Relaxed structures: Ti2Si3C5

The amount of Nb in Ti2Si3C5 was varied, by putting it in place of one Ti atom (site 1 of 2) in cells of 30 and 20 atoms. In each cell the atoms and the lattice relaxed.

Nb substituting for Ti (site 1 of 2) in Ti2Si3C5 (P3m1), 16.7% Nb, spin-polarized, relaxed in PBE (VASP):
{"group": "P31m", "cell": {"a": 5.518, "c": 13.231}, "sites": [["C", "1a", 0, 0, 0.2539], ["C", "1a", 0, 0, 0.8505], ["C", "2b", "1/3", "2/3", 0.2549], ["C", "2b", "1/3", "2/3", 0.85], ["C", "3c", 0, 0.3334, 0.6336], ["C", "3c", 0, 0.6632, 0.0676], ["C", "3c", 0, 0.6668, 0.4451], ["Nb", "1a", 0, 0, 0.0062], ["Si", "1a", 0, 0, 0.4002], ["Si", "2b", "1/3", "2/3", 0.4006], ["Si", "3c", 0, 0.6652, 0.2096], ["Si", "3c", 0, 0.6667, 0.5915], ["Ti", "2b", "1/3", "2/3", 0.0037], ["Ti", "3c", 0, 0.3343, 0.7928]]}

Nb substituting for Ti (site 1 of 2) in Ti2Si3C5 (P3m1), 25% Nb, spin-polarized, relaxed in PBE (VASP):
20
Lattice="1.5936 2.7602 0 -3.1872 0 0 0 0 26.5255" pbc="T T T"
C 0 1.84 1.968
Ti -1.594 0.92 2.708
C -1.594 0.92 4.816
Si 0 0 5.376
C 0 0 7.312
Si 0 1.84 7.904
C 0 1.84 9.835
Si 0 0 10.431
C 0 0 12.313
Nb 0 1.84 13.255
C 0 1.84 15.301
Ti -1.594 0.92 16.069
C -1.594 0.92 18.171
Si 0 0 18.727
C 0 0 20.662
Si 0 1.84 21.255
C 0 1.84 23.182
Si 0 0 23.78
C 0 0 25.654
Ti 0 1.84 26.428
